Relaxed structures: Rh2Cu5

In Rh2Cu5, one Cu atom in 20 (next to 8 Cu and 4 Rh) was replaced by Zn, Pt or Au. All runs used one cell of 28 atoms, in which the atoms and the lattice relaxed.

Rh2Cu5 (P-1), relaxed in r2SCAN:
{"group": "P-1", "cell": {"a": 4.451, "b": 6.136, "c": 6.751, "alpha": 93.03, "beta": 90.0, "gamma": 111.25}, "sites": [["Cu", "2i", 0.0442, 0.4294, 0.8192], ["Cu", "2i", 0.1868, 0.706, 0.5335], ["Cu", "2i", 0.3327, 0, 0.25], ["Cu", "2i", 0.3851, 0.4294, 0.3192], ["Cu", "2i", 0.4807, 0.294, 0.9666], ["Rh", "2i", 0.099, 0.8548, 0.8911], ["Rh", "2i", 0.2442, 0.1454, 0.6089]]}

Rh2Cu5 (P-1), relaxed in PBEsol:
{"group": "P-1", "cell": {"a": 4.435, "b": 6.112, "c": 6.716, "alpha": 92.99, "beta": 90.01, "gamma": 111.27}, "sites": [["Cu", "2i", 0.045, 0.4296, 0.8193], ["Cu", "2i", 0.1873, 0.7064, 0.5338], ["Cu", "2i", 0.3331, 0, 0.25], ["Cu", "2i", 0.3846, 0.4296, 0.3193], ["Cu", "2i", 0.4808, 0.2937, 0.9663], ["Rh", "2i", 0.0986, 0.8552, 0.8915], ["Rh", "2i", 0.2433, 0.1448, 0.6085]]}

Rh2Cu5 (P-1), relaxed in HSE06:
{"group": "P-1", "cell": {"a": 4.497, "b": 6.173, "c": 6.798, "alpha": 86.97, "beta": 89.93, "gamma": 68.67}, "sites": [["Cu", "2i", 0.0447, 0.57, 0.8201], ["Cu", "2i", 0.1883, 0.2913, 0.5314], ["Cu", "2i", 0.3329, 0.9997, 0.25], ["Cu", "2i", 0.3852, 0.5702, 0.3204], ["Cu", "2i", 0.4801, 0.7084, 0.9684], ["Rh", "2i", 0.098, 0.1432, 0.8887], ["Rh", "2i", 0.2411, 0.8571, 0.612]]}

Zn substituting for Cu (next to 8 Cu and 4 Rh) in Rh2Cu5 (P-1), 1 in 20, relaxed in r2SCAN:
28
Lattice="5.7389 -2.2354 -0.0099 -0.3863 4.4419 6.7507 -0.3691 -4.4554 6.7607" pbc="T T T"
Rh 0.794 -0.778 0.734
Cu 3.215 -1.466 1.224
Rh 4.756 -3.009 2.636
Cu 1.513 -1.485 3.144
Cu 3.853 -0.759 3.598
Rh 0.61 0.769 4.104
Cu 3.019 -2.998 4.59
Cu 3.025 1.453 4.578
Cu 5.437 0.747 5.044
Cu 5.456 -3.707 5.058
Cu 2.155 -0.78 5.517
Rh 4.553 -1.474 6.012
Cu 1.332 -2.983 6.532
Zn 1.289 1.468 6.518
Cu 3.666 -3.717 6.979
Cu 3.658 0.725 6.975
Rh 0.425 -0.784 7.487
Cu 2.83 -1.48 7.978
Cu 5.252 -0.775 8.449
Cu -0.462 -2.987 8.451
Cu 1.978 -3.701 8.911
Cu 1.963 0.745 8.921
Rh 4.391 -3.015 9.386
Cu 1.136 -1.488 9.905
Cu 3.472 -0.767 10.356
Rh 0.217 0.765 10.874
Cu 1.783 -0.765 12.274
Rh 4.19 -1.472 12.777

Zn substituting for Cu (next to 8 Cu and 4 Rh) in Rh2Cu5 (P-1), 1 in 20, relaxed in PBEsol:
28
Lattice="5.7133 -2.2265 -0.0072 -0.3801 4.4278 6.7169 -0.3648 -4.4392 6.7254" pbc="T T T"
Rh 0.787 -0.769 0.729
Cu 3.2 -1.463 1.219
Rh 4.739 -2.994 2.628
Cu 1.506 -1.482 3.127
Cu 3.839 -0.752 3.583
Rh 0.605 0.763 4.079
Cu 3.006 -2.983 4.568
Cu 3.012 1.453 4.556
Cu 5.435 -3.696 5.035
Cu 5.417 0.743 5.022
Cu 2.15 -0.772 5.491
Rh 4.54 -1.472 5.986
Cu 1.327 -2.969 6.497
Zn 1.293 1.467 6.485
Cu 3.654 -3.705 6.947
Cu 3.649 0.721 6.943
Rh 0.422 -0.777 7.447
Cu 2.82 -1.476 7.937
Cu -0.457 -2.973 8.407
Cu 5.234 -0.767 8.407
Cu 1.974 -3.69 8.866
Cu 1.961 0.741 8.877
Rh 4.379 -2.999 9.343
Cu 1.133 -1.483 9.854
Cu 3.464 -0.76 10.306
Rh 0.219 0.76 10.816
Cu 1.783 -0.756 12.213
Rh 4.181 -1.468 12.715

Zn substituting for Cu (next to 8 Cu and 4 Rh) in Rh2Cu5 (P-1), 1 in 20, relaxed in HSE06:
28
Lattice="5.7781 -2.2599 -0.006 -0.3873 4.4829 6.7939 -0.3651 -4.4995 6.8062" pbc="T T T"
Rh 0.793 -0.784 0.751
Cu 3.234 -1.485 1.227
Rh 4.803 -3.031 2.636
Cu 1.508 -1.502 3.178
Cu 3.897 -0.77 3.61
Rh 0.607 0.768 4.153
Cu 3.041 -3.031 4.613
Cu 3.043 1.465 4.605
Cu 5.496 -3.745 5.095
Cu 5.473 0.748 5.077
Cu 2.176 -0.79 5.56
Rh 4.596 -1.499 6.039
Cu 1.336 -3.011 6.59
Zn 1.265 1.478 6.57
Cu 3.713 -3.758 7.016
Cu 3.699 0.73 7.011
Rh 0.422 -0.781 7.553
Cu 2.851 -1.499 8.028
Cu -0.453 -3.017 8.507
Cu 5.293 -0.785 8.512
Cu 2.003 -3.743 8.979
Cu 1.985 0.749 8.988
Rh 4.444 -3.041 9.435
Cu 1.135 -1.506 9.984
Cu 3.518 -0.778 10.417
Rh 0.208 0.76 10.967
Cu 1.808 -0.777 12.363
Rh 4.244 -1.498 12.85

Pt substituting for Cu (next to 8 Cu and 4 Rh) in Rh2Cu5 (P-1), 1 in 20, relaxed in r2SCAN:
28
Lattice="5.7441 -2.2384 -0.002 -0.3665 4.4758 6.7501 -0.3681 -4.482 6.7541" pbc="T T T"
Rh 0.794 -0.726 0.745
Cu 3.227 -1.458 1.248
Rh 4.768 -2.999 2.651
Cu 1.512 -1.508 3.151
Cu 3.856 -0.737 3.6
Rh 0.599 0.746 4.075
Cu 3.025 -3.007 4.582
Cu 3.045 1.483 4.576
Cu 5.459 0.746 5.04
Cu 5.463 -3.742 5.059
Cu 2.166 -0.795 5.512
Rh 4.557 -1.495 6.008
Cu 1.333 -2.976 6.523
Pt 1.341 1.5 6.527
Cu 3.673 -3.74 6.979
Cu 3.728 0.732 6.989
Rh 0.414 -0.788 7.499
Cu 2.837 -1.49 7.973
Cu 5.273 -5.219 8.44
Cu 5.265 -0.747 8.455
Cu 1.979 -3.716 8.91
Cu 1.994 0.734 8.938
Rh 4.39 -3.006 9.391
Cu 1.148 -1.502 9.904
Cu 3.501 -0.75 10.352
Rh 0.238 0.755 10.858
Cu 1.814 -0.723 12.273
Rh 4.226 -1.473 12.77

Pt substituting for Cu (next to 8 Cu and 4 Rh) in Rh2Cu5 (P-1), 1 in 20, relaxed in PBEsol:
28
Lattice="5.7212 -2.2309 -0.0006 -0.3652 4.4564 6.716 -0.3641 -4.4645 6.7214" pbc="T T T"
Rh 0.789 -0.725 0.738
Cu 3.214 -1.457 1.242
Rh 4.753 -2.987 2.642
Cu 1.505 -1.502 3.134
Cu 3.844 -0.736 3.584
Rh 0.597 0.742 4.054
Cu 3.013 -2.994 4.56
Cu 3.032 1.476 4.553
Cu 5.442 -3.729 5.036
Cu 5.437 0.74 5.017
Cu 2.16 -0.79 5.486
Rh 4.542 -1.492 5.983
Cu 1.328 -2.966 6.489
Pt 1.333 1.492 6.491
Cu 3.661 -3.727 6.948
Cu 3.712 0.727 6.956
Rh 0.411 -0.783 7.458
Cu 2.826 -1.487 7.934
Cu 5.256 -5.2 8.4
Cu 5.246 -0.746 8.413
Cu 1.975 -3.704 8.867
Cu 1.987 0.729 8.893
Rh 4.378 -2.994 9.348
Cu 1.143 -1.498 9.854
Cu 3.49 -0.748 10.304
Rh 0.234 0.749 10.802
Cu 1.809 -0.722 12.212
Rh 4.213 -1.473 12.712

Pt substituting for Cu (next to 8 Cu and 4 Rh) in Rh2Cu5 (P-1), 1 in 20, relaxed in HSE06:
28
Lattice="5.7769 -2.2549 0.0079 -0.3561 4.5108 6.7807 -0.3645 -4.5303 6.7933" pbc="T T T"
Rh 0.782 -0.737 0.758
Cu 3.243 -1.483 1.239
Rh 4.817 -3.005 2.663
Cu 1.511 -1.524 3.181
Cu 3.897 -0.738 3.61
Rh 0.604 0.748 4.123
Cu 3.046 -3.037 4.607
Cu 3.062 1.498 4.612
Cu -0.271 -1.521 5.09
Cu 5.5 0.75 5.069
Cu 2.188 -0.797 5.558
Rh 4.605 -1.518 6.024
Cu 1.331 -3.008 6.577
Pt 1.322 1.507 6.58
Cu 3.724 -3.783 7.007
Cu 3.753 0.742 7.012
Rh 0.416 -0.784 7.569
Cu 2.86 -1.515 8.011
Cu 5.311 -5.273 8.498
Cu 5.301 -0.755 8.512
Cu 2.003 -3.769 8.964
Cu 2.028 0.737 8.983
Rh 4.432 -3.026 9.431
Cu 1.158 -1.529 9.971
Cu 3.553 -0.757 10.401
Rh 0.252 0.742 10.93
Cu 1.843 -0.754 12.355
Rh 4.293 -1.508 12.818

Au substituting for Cu (next to 8 Cu and 4 Rh) in Rh2Cu5 (P-1), 1 in 20, relaxed in r2SCAN:
28
Lattice="5.7457 -2.2455 -0.004 -0.3673 4.4943 6.7821 -0.365 -4.482 6.774" pbc="T T T"
Rh 0.796 -0.691 0.774
Cu 3.238 -1.434 1.277
Rh 4.756 -3.017 2.65
Cu 1.509 -1.511 3.159
Cu 3.856 -0.738 3.616
Rh 0.585 0.746 4.078
Cu 3.02 -3.005 4.595
Cu 3.055 1.487 4.566
Cu 5.459 -3.747 5.074
Cu 5.454 0.755 5.065
Cu 2.164 -0.8 5.522
Rh 4.557 -1.504 6.017
Cu 1.331 -2.973 6.539
Au 1.393 1.518 6.558
Cu 3.668 -3.735 7
Cu 3.775 0.717 7.016
Rh 0.407 -0.806 7.525
Cu 2.839 -1.478 7.999
Cu 5.27 -5.22 8.471
Cu 5.272 -0.745 8.486
Cu 1.99 -3.694 8.946
Cu 1.988 0.731 8.995
Rh 4.405 -3 9.417
Cu 1.141 -1.493 9.95
Cu 3.499 -0.743 10.391
Rh 0.224 0.775 10.91
Cu 1.817 -0.685 12.31
Rh 4.209 -1.463 12.818

Au substituting for Cu (next to 8 Cu and 4 Rh) in Rh2Cu5 (P-1), 1 in 20, relaxed in PBEsol:
28
Lattice="5.7227 -2.2372 -0.0016 -0.3642 4.4747 6.7449 -0.3604 -4.4645 6.7383" pbc="T T T"
Rh 0.79 -0.691 0.764
Cu 3.224 -1.435 1.269
Rh 4.743 -3.004 2.642
Cu 1.503 -1.505 3.141
Cu 3.845 -0.736 3.599
Rh 0.584 0.742 4.056
Cu 3.043 1.481 4.544
Cu 3.01 -2.992 4.571
Cu 5.44 -3.733 5.049
Cu 5.434 0.749 5.041
Cu 2.16 -0.793 5.495
Rh 4.543 -1.501 5.991
Cu 1.327 -2.962 6.503
Au 1.383 1.51 6.521
Cu 3.658 -3.723 6.967
Cu 3.757 0.713 6.982
Rh 0.406 -0.799 7.481
Cu 2.829 -1.476 7.958
Cu 5.254 -5.201 8.428
Cu 5.254 -0.743 8.442
Cu 1.986 -3.685 8.899
Cu 1.985 0.727 8.945
Rh 4.394 -2.988 9.372
Cu 1.139 -1.489 9.895
Cu 3.49 -0.741 10.338
Rh 0.225 0.768 10.848
Cu 1.814 -0.687 12.246
Rh 4.2 -1.462 12.754

Au substituting for Cu (next to 8 Cu and 4 Rh) in Rh2Cu5 (P-1), 1 in 20, relaxed in HSE06:
28
Lattice="5.7757 -2.264 -0.0006 -0.3635 4.5353 6.8246 -0.3658 -4.5262 6.8184" pbc="T T T"
Rh 0.78 -0.698 0.794
Cu 3.25 -1.454 1.271
Rh 4.8 -3.029 2.654
Cu 1.503 -1.527 3.194
Cu 3.892 -0.74 3.627
Rh 0.577 0.742 4.127
Cu 3.035 -3.031 4.625
Cu 3.069 1.502 4.6
Cu 5.492 -3.783 5.111
Cu 5.49 0.76 5.097
Cu 2.183 -0.799 5.571
Rh 4.602 -1.525 6.04
Cu 1.322 -3 6.599
Au 1.383 1.535 6.609
Cu 3.71 -3.773 7.035
Cu 3.796 0.726 7.045
Rh 0.401 -0.795 7.595
Cu 2.855 -1.496 8.045
Cu 5.301 -5.267 8.531
Cu 5.304 -0.748 8.544
Cu 2.005 -3.737 9.008
Cu 2.008 0.741 9.053
Rh 4.445 -3.019 9.466
Cu 1.139 -1.513 10.025
Cu 3.539 -0.746 10.447
Rh 0.223 0.769 10.997
Cu 1.836 -0.702 12.401
Rh 4.259 -1.49 12.882
